Relaxed structures: NbAuAl

In NbAuAl, every Al atom was replaced by Mg, Ga or In. Each began in the structure of NbAuAl, and the atoms and the lattice relaxed within its symmetry.

NbAuAl (P63/mmc), relaxed in r2SCAN (our DFT code):
{"group": "P6_3/mmc", "cell": {"a": 4.438, "c": 5.876}, "sites": [["Al", "2d", "1/3", "2/3", 0.75], ["Au", "2c", "1/3", "2/3", 0.25], ["Nb", "2a", 0, 0, 0]]}

NbAuAl (P63/mmc), relaxed in PBEsol (our DFT code):
{"group": "P6_3/mmc", "cell": {"a": 4.419, "c": 5.829}, "sites": [["Al", "2d", "1/3", "2/3", 0.75], ["Au", "2c", "1/3", "2/3", 0.25], ["Nb", "2a", 0, 0, 0]]}

NbAuAl (P63/mmc), relaxed in AM05 (VASP):
{"group": "P6_3/mmc", "cell": {"a": 4.417, "c": 5.834}, "sites": [["Al", "2d", "1/3", "2/3", 0.75], ["Au", "2c", "1/3", "2/3", 0.25], ["Nb", "2a", 0, 0, 0]]}

NbAuAl (P63/mmc), relaxed in MS1 (VASP):
{"group": "P6_3/mmc", "cell": {"a": 4.42, "c": 5.846}, "sites": [["Al", "2d", "1/3", "2/3", 0.75], ["Au", "2c", "1/3", "2/3", 0.25], ["Nb", "2a", 0, 0, 0]]}

NbAuAl (P63/mmc), relaxed in SCAN (VASP):
{"group": "P6_3/mmc", "cell": {"a": 4.407, "c": 5.853}, "sites": [["Al", "2d", "1/3", "2/3", 0.75], ["Au", "2c", "1/3", "2/3", 0.25], ["Nb", "2a", 0, 0, 0]]}

NbAuAl (P63/mmc), relaxed in HSE06 (our DFT code):
{"group": "P6_3/mmc", "cell": {"a": 4.427, "c": 5.873}, "sites": [["Al", "2d", "1/3", "2/3", 0.75], ["Au", "2c", "1/3", "2/3", 0.25], ["Nb", "2a", 0, 0, 0]]}

NbAuAl (P63/mmc), relaxed in HISS (our DFT code):
{"group": "P6_3/mmc", "cell": {"a": 4.421, "c": 5.849}, "sites": [["Al", "2d", "1/3", "2/3", 0.75], ["Au", "2c", "1/3", "2/3", 0.25], ["Nb", "2a", 0, 0, 0]]}

NbAuMg (P63/mmc), relaxed in PBEsol (our DFT code):
{"group": "P6_3/mmc", "cell": {"a": 4.69, "c": 5.41}, "sites": [["Au", "2c", "1/3", "2/3", 0.25], ["Mg", "2d", "1/3", "2/3", 0.75], ["Nb", "2a", 0, 0, 0]]}

NbAuMg (P63/mmc), relaxed in AM05 (VASP):
{"group": "P6_3/mmc", "cell": {"a": 4.69, "c": 5.426}, "sites": [["Au", "2c", "1/3", "2/3", 0.25], ["Mg", "2d", "1/3", "2/3", 0.75], ["Nb", "2a", 0, 0, 0]]}

NbAuMg (P63/mmc), relaxed in MS1 (VASP):
{"group": "P6_3/mmc", "cell": {"a": 4.691, "c": 5.445}, "sites": [["Au", "2c", "1/3", "2/3", 0.25], ["Mg", "2d", "1/3", "2/3", 0.75], ["Nb", "2a", 0, 0, 0]]}

NbAuMg (P63/mmc), relaxed in SCAN (VASP):
{"group": "P6_3/mmc", "cell": {"a": 4.668, "c": 5.448}, "sites": [["Au", "2c", "1/3", "2/3", 0.25], ["Mg", "2d", "1/3", "2/3", 0.75], ["Nb", "2a", 0, 0, 0]]}

NbAuMg (P63/mmc), relaxed in HISS (our DFT code):
{"group": "P6_3/mmc", "cell": {"a": 4.684, "c": 5.498}, "sites": [["Au", "2c", "1/3", "2/3", 0.25], ["Mg", "2d", "1/3", "2/3", 0.75], ["Nb", "2a", 0, 0, 0]]}

NbAuGa (P63/mmc), relaxed in PBEsol (our DFT code):
{"group": "P6_3/mmc", "cell": {"a": 4.393, "c": 5.879}, "sites": [["Au", "2c", "1/3", "2/3", 0.25], ["Ga", "2d", "1/3", "2/3", 0.75], ["Nb", "2a", 0, 0, 0]]}

NbAuGa (P63/mmc), relaxed in AM05 (VASP):
{"group": "P6_3/mmc", "cell": {"a": 4.39, "c": 5.886}, "sites": [["Au", "2c", "1/3", "2/3", 0.25], ["Ga", "2d", "1/3", "2/3", 0.75], ["Nb", "2a", 0, 0, 0]]}

NbAuGa (P63/mmc), relaxed in MS1 (VASP):
{"group": "P6_3/mmc", "cell": {"a": 4.391, "c": 5.91}, "sites": [["Au", "2c", "1/3", "2/3", 0.25], ["Ga", "2d", "1/3", "2/3", 0.75], ["Nb", "2a", 0, 0, 0]]}

NbAuGa (P63/mmc), relaxed in SCAN (VASP):
{"group": "P6_3/mmc", "cell": {"a": 4.381, "c": 5.927}, "sites": [["Au", "2c", "1/3", "2/3", 0.25], ["Ga", "2d", "1/3", "2/3", 0.75], ["Nb", "2a", 0, 0, 0]]}

NbAuGa (P63/mmc), relaxed in HISS (our DFT code):
{"group": "P6_3/mmc", "cell": {"a": 4.404, "c": 5.882}, "sites": [["Au", "2c", "1/3", "2/3", 0.25], ["Ga", "2d", "1/3", "2/3", 0.75], ["Nb", "2a", 0, 0, 0]]}

NbAuIn (P63/mmc), relaxed in PBEsol (our DFT code):
{"group": "P6_3/mmc", "cell": {"a": 4.636, "c": 5.912}, "sites": [["Au", "2c", "1/3", "2/3", 0.25], ["In", "2d", "1/3", "2/3", 0.75], ["Nb", "2a", 0, 0, 0]]}

NbAuIn (P63/mmc), relaxed in AM05 (VASP):
{"group": "P6_3/mmc", "cell": {"a": 4.631, "c": 5.922}, "sites": [["Au", "2c", "1/3", "2/3", 0.25], ["In", "2d", "1/3", "2/3", 0.75], ["Nb", "2a", 0, 0, 0]]}

NbAuIn (P63/mmc), relaxed in MS1 (VASP):
{"group": "P6_3/mmc", "cell": {"a": 4.634, "c": 5.952}, "sites": [["Au", "2c", "1/3", "2/3", 0.25], ["In", "2d", "1/3", "2/3", 0.75], ["Nb", "2a", 0, 0, 0]]}

NbAuIn (P63/mmc), relaxed in SCAN (VASP):
{"group": "P6_3/mmc", "cell": {"a": 4.626, "c": 5.946}, "sites": [["Au", "2c", "1/3", "2/3", 0.25], ["In", "2d", "1/3", "2/3", 0.75], ["Nb", "2a", 0, 0, 0]]}

NbAuIn (P63/mmc), relaxed in HSE06 (our DFT code):
{"group": "P6_3/mmc", "cell": {"a": 4.65, "c": 5.977}, "sites": [["Au", "2c", "1/3", "2/3", 0.25], ["In", "2d", "1/3", "2/3", 0.75], ["Nb", "2a", 0, 0, 0]]}

NbAuIn (P63/mmc), relaxed in HISS (our DFT code):
{"group": "P6_3/mmc", "cell": {"a": 4.64, "c": 5.952}, "sites": [["Au", "2c", "1/3", "2/3", 0.25], ["In", "2d", "1/3", "2/3", 0.75], ["Nb", "2a", 0, 0, 0]]}

NbAuIn (P63/mmc), held on the lattice of NbAuAl, relaxed in r2SCAN (our DFT code):
{"group": "P6_3/mmc", "cell": {"a": 4.438, "c": 5.876}, "sites": [["Au", "2c", "1/3", "2/3", 0.25], ["In", "2d", "1/3", "2/3", 0.75], ["Nb", "2a", 0, 0, 0]]}

NbAuIn (P63/mmc), held on the lattice of NbAuAl, relaxed in PBEsol (our DFT code):
{"group": "P6_3/mmc", "cell": {"a": 4.419, "c": 5.829}, "sites": [["Au", "2c", "1/3", "2/3", 0.25], ["In", "2d", "1/3", "2/3", 0.75], ["Nb", "2a", 0, 0, 0]]}

NbAuIn (P63/mmc), held on the lattice of NbAuAl, relaxed in AM05 (VASP):
{"group": "P6_3/mmc", "cell": {"a": 4.417, "c": 5.834}, "sites": [["Au", "2c", "1/3", "2/3", 0.25], ["In", "2d", "1/3", "2/3", 0.75], ["Nb", "2a", 0, 0, 0]]}

NbAuIn (P63/mmc), held on the lattice of NbAuAl, relaxed in MS1 (VASP):
{"group": "P6_3/mmc", "cell": {"a": 4.42, "c": 5.846}, "sites": [["Au", "2c", "1/3", "2/3", 0.25], ["In", "2d", "1/3", "2/3", 0.75], ["Nb", "2a", 0, 0, 0]]}

NbAuIn (P63/mmc), held on the lattice of NbAuAl, relaxed in SCAN (VASP):
{"group": "P6_3/mmc", "cell": {"a": 4.407, "c": 5.853}, "sites": [["Au", "2c", "1/3", "2/3", 0.25], ["In", "2d", "1/3", "2/3", 0.75], ["Nb", "2a", 0, 0, 0]]}

NbAuIn (P63/mmc), held on the lattice of NbAuAl, relaxed in HISS (our DFT code):
{"group": "P6_3/mmc", "cell": {"a": 4.421, "c": 5.849}, "sites": [["Au", "2c", "1/3", "2/3", 0.25], ["In", "2d", "1/3", "2/3", 0.75], ["Nb", "2a", 0, 0, 0]]}
